Relaxed structures: Rb2Te

Films of Rb2Te with (010) faces were cut to different thicknesses. Each has the bulk's composition, and bare surfaces. The in-plane lattice was held at the bulk's, and all atoms relaxed.

Rb2Te (Pnma), relaxed in HSE06:
{"group": "Pnma", "cell": {"a": 9.16, "b": 5.576, "c": 11.038}, "sites": [["Rb", "4c", 0.027, 0.25, 0.8284], ["Rb", "4c", 0.1465, 0.25, 0.4285], ["Te", "4c", 0.2494, 0.25, 0.1156]]}

Rb2Te (Pnma), relaxed in r2SCAN+D3(BJ)-ATM:
{"group": "Pnma", "cell": {"a": 8.934, "b": 5.539, "c": 10.996}, "sites": [["Rb", "4c", 0.0308, 0.25, 0.8223], ["Rb", "4c", 0.1515, 0.25, 0.4288], ["Te", "4c", 0.2472, 0.25, 0.1156]]}

The (010) surface of Rb2Te (Pnma), 5.5 Å film, relaxed in HSE06:
12
Lattice="11.0395 0 0 0 9.1618 0 0 0 15.7425" pbc="T T F"
Rb 4.269 0.941 6.199
Rb 1.25 5.522 6.199
Rb 9.463 0.69 6.474
Rb 7.096 5.271 6.474
Te 1.33 2.314 7.517
Te 4.19 6.895 7.517
Te 6.85 2.267 8.225
Te 9.709 6.848 8.225
Rb 3.943 3.891 9.268
Rb 1.576 8.472 9.268
Rb 9.789 3.64 9.544
Rb 6.77 8.22 9.544

The (010) surface of Rb2Te (Pnma), 5.5 Å film, relaxed in PBEsol:
12
Lattice="10.9062 0 0 0 8.9621 0 0 0 15.7425" pbc="T T F"
Rb 4.238 0.957 6.186
Rb 1.215 5.438 6.186
Rb 9.32 0.671 6.479
Rb 7.039 5.152 6.479
Te 1.302 2.263 7.478
Te 4.151 6.744 7.478
Te 6.755 2.218 8.265
Te 9.604 6.699 8.265
Rb 3.867 3.81 9.264
Rb 1.586 8.291 9.264
Rb 9.691 3.524 9.557
Rb 6.668 8.005 9.557

The (010) surface of Rb2Te (Pnma), 5.5 Å film, relaxed in r2SCAN:
12
Lattice="11.0471 0 0 0 9.0784 0 0 0 15.7425" pbc="T T F"
Rb 4.289 0.976 6.161
Rb 1.235 5.516 6.161
Rb 9.427 0.675 6.474
Rb 7.144 5.215 6.474
Te 1.307 2.292 7.455
Te 4.217 6.832 7.455
Te 6.831 2.247 8.287
Te 9.74 6.786 8.287
Rb 3.903 3.864 9.269
Rb 1.62 8.403 9.269
Rb 9.812 3.563 9.581
Rb 6.758 8.102 9.581

The (010) surface of Rb2Te (Pnma), 5.5 Å film, relaxed in r2SCAN+D3(BJ)-ATM:
12
Lattice="10.9902 0 0 0 8.9439 0 0 0 15.7425" pbc="T T F"
Rb 4.3 1.147 6.065
Rb 1.195 5.619 6.065
Rb 9.1 0.513 6.678
Rb 7.385 4.985 6.678
Te 1.104 2.281 7.096
Te 4.391 6.753 7.096
Te 6.599 2.191 8.647
Te 9.886 6.662 8.647
Rb 3.605 3.958 9.065
Rb 1.89 8.43 9.065
Rb 9.795 3.325 9.678
Rb 6.69 7.797 9.678

The (010) surface of Rb2Te (Pnma), 8.2 Å film, relaxed in HSE06:
18
Lattice="11.0395 0 0 0 9.1618 0 0 0 18.4851" pbc="T T F"
Rb 4.214 1.111 5.825
Rb 1.306 5.692 5.825
Te 1.032 2.249 6.491
Te 4.488 6.83 6.491
Rb 9.112 0.421 6.899
Rb 7.447 5.001 6.899
Te 6.803 2.341 9.243
Rb 10.372 3.47 9.243
Rb 3.606 4.271 9.243
Te 9.756 6.921 9.243
Rb 6.188 8.05 9.243
Rb 1.914 8.852 9.243
Rb 9.112 0.421 11.586
Rb 7.447 5.001 11.586
Te 1.032 2.249 11.994
Te 4.488 6.83 11.994
Rb 4.214 1.111 12.661
Rb 1.306 5.692 12.661

The (010) surface of Rb2Te (Pnma), 8.2 Å film, relaxed in PBEsol:
18
Lattice="10.9062 0 0 0 8.9621 0 0 0 18.4851" pbc="T T F"
Rb 4.209 1.144 5.931
Rb 1.244 5.625 5.931
Te 1.016 2.189 6.53
Te 4.437 6.67 6.53
Rb 8.98 0.394 6.908
Rb 7.379 4.875 6.908
Te 6.686 2.279 9.243
Rb 10.212 3.344 9.243
Rb 3.526 4.181 9.243
Te 9.674 6.76 9.243
Rb 6.147 7.825 9.243
Rb 1.927 8.662 9.243
Rb 8.98 0.394 11.577
Rb 7.379 4.875 11.577
Te 1.016 2.189 11.955
Te 4.437 6.67 11.955
Rb 4.209 1.144 12.554
Rb 1.244 5.625 12.554

The (010) surface of Rb2Te (Pnma), 8.2 Å film, relaxed in r2SCAN:
18
Lattice="11.0471 0 0 0 9.0784 0 0 0 18.4851" pbc="T T F"
Rb 4.251 1.183 5.894
Rb 1.273 5.722 5.894
Te 0.99 2.224 6.477
Te 4.533 6.763 6.477
Rb 9.068 0.373 6.867
Rb 7.503 4.912 6.867
Te 6.728 2.295 9.243
Rb 10.313 3.358 9.243
Rb 3.554 4.267 9.243
Te 9.842 6.834 9.243
Rb 6.258 7.898 9.243
Rb 1.97 8.806 9.243
Rb 9.068 0.373 11.618
Rb 7.503 4.912 11.618
Te 0.99 2.224 12.008
Te 4.533 6.763 12.008
Rb 4.251 1.183 12.591
Rb 1.273 5.722 12.591

The (010) surface of Rb2Te (Pnma), 8.2 Å film, relaxed in r2SCAN+D3(BJ)-ATM:
18
Lattice="10.9902 0 0 0 8.9439 0 0 0 18.4851" pbc="T T F"
Rb 4.245 1.229 5.934
Rb 1.25 5.701 5.934
Te 0.946 2.184 6.461
Te 4.549 6.656 6.461
Rb 8.969 0.331 6.843
Rb 7.517 4.802 6.843
Te 6.643 2.25 9.243
Rb 10.227 3.249 9.243
Rb 3.505 4.236 9.243
Te 9.843 6.722 9.243
Rb 6.258 7.721 9.243
Rb 1.99 8.708 9.243
Rb 8.969 0.331 11.642
Rb 7.517 4.802 11.642
Te 0.946 2.184 12.024
Te 4.549 6.656 12.024
Rb 4.245 1.229 12.551
Rb 1.25 5.701 12.551

The (010) surface of Rb2Te (Pnma), 11.0 Å film, relaxed in HSE06:
24
Lattice="11.0395 0 0 0 9.1618 0 0 0 21.2276" pbc="T T F"
Rb 4.365 1.223 6.021
Rb 1.154 5.804 6.021
Te 1.136 2.366 6.741
Te 4.384 6.947 6.741
Rb 9.164 0.501 6.779
Rb 7.395 5.081 6.779
Te 6.699 2.284 8.885
Te 9.86 6.865 8.885
Rb 3.598 4.289 9.072
Rb 1.922 8.87 9.072
Rb 10.178 3.296 9.443
Rb 6.381 7.877 9.443
Rb 4.658 1.285 11.785
Rb 0.862 5.866 11.785
Rb 9.118 0.292 12.156
Rb 7.441 4.873 12.156
Te 1.18 2.297 12.342
Te 4.34 6.878 12.342
Rb 3.645 4.08 14.448
Rb 1.875 8.661 14.448
Te 6.656 2.214 14.487
Te 9.904 6.795 14.487
Rb 9.885 3.358 15.207
Rb 6.674 7.939 15.207

The (010) surface of Rb2Te (Pnma), 11.0 Å film, relaxed in PBEsol:
24
Lattice="10.9062 0 0 0 8.9621 0 0 0 21.2276" pbc="T T F"
Rb 4.325 1.236 6.09
Rb 1.129 5.717 6.09
Rb 9.027 0.49 6.815
Te 1.113 2.312 6.791
Rb 7.332 4.971 6.815
Te 4.34 6.793 6.791
Te 6.619 2.247 8.927
Te 9.74 6.728 8.927
Rb 3.535 4.203 9.126
Rb 1.919 8.684 9.126
Rb 10.053 3.207 9.466
Rb 6.306 7.688 9.466
Rb 4.6 1.274 11.762
Rb 0.853 5.755 11.762
Rb 8.988 0.278 12.101
Rb 7.372 4.759 12.101
Te 1.166 2.234 12.301
Te 4.287 6.715 12.301
Te 6.566 2.17 14.436
Rb 3.574 3.991 14.413
Te 9.793 6.651 14.436
Rb 1.879 8.472 14.413
Rb 9.778 3.245 15.137
Rb 6.582 7.726 15.137

The (010) surface of Rb2Te (Pnma), 11.0 Å film, relaxed in r2SCAN:
24
Lattice="11.0471 0 0 0 9.0784 0 0 0 21.2276" pbc="T T F"
Rb 4.364 1.269 6.015
Rb 1.16 5.809 6.015
Te 1.099 2.349 6.719
Te 4.425 6.888 6.719
Rb 9.12 0.49 6.763
Rb 7.451 5.029 6.763
Te 6.689 2.283 8.915
Te 9.882 6.822 8.915
Rb 3.568 4.277 9.107
Rb 1.955 8.816 9.107
Rb 10.173 3.247 9.45
Rb 6.397 7.787 9.45
Rb 4.65 1.292 11.778
Rb 0.874 5.831 11.778
Rb 9.092 0.263 12.121
Rb 7.479 4.802 12.121
Te 1.165 2.256 12.313
Te 4.358 6.795 12.313
Te 6.622 2.191 14.509
Rb 3.596 4.049 14.465
Te 9.948 6.73 14.509
Rb 1.927 8.588 14.465
Rb 9.888 3.27 15.213
Rb 6.683 7.809 15.213

The (010) surface of Rb2Te (Pnma), 11.0 Å film, relaxed in r2SCAN+D3(BJ)-ATM:
24
Lattice="10.9902 0 0 0 8.9439 0 0 0 21.2276" pbc="T T F"
Rb 4.336 1.319 6.018
Rb 1.159 5.791 6.018
Te 1.05 2.327 6.695
Te 4.445 6.799 6.695
Rb 9.015 0.478 6.757
Rb 7.471 4.95 6.757
Te 6.638 2.275 8.946
Te 9.847 6.747 8.946
Rb 3.527 4.248 9.121
Rb 1.968 8.72 9.121
Rb 10.114 3.182 9.453
Rb 6.371 7.654 9.453
Rb 4.619 1.29 11.775
Rb 0.876 5.762 11.775
Rb 9.022 0.223 12.107
Rb 7.463 4.695 12.107
Te 1.143 2.197 12.281
Te 4.352 6.669 12.281
Te 6.546 2.145 14.533
Rb 3.52 3.994 14.47
Te 9.94 6.616 14.533
Rb 1.975 8.466 14.47
Rb 9.831 3.153 15.21
Rb 6.654 7.625 15.21
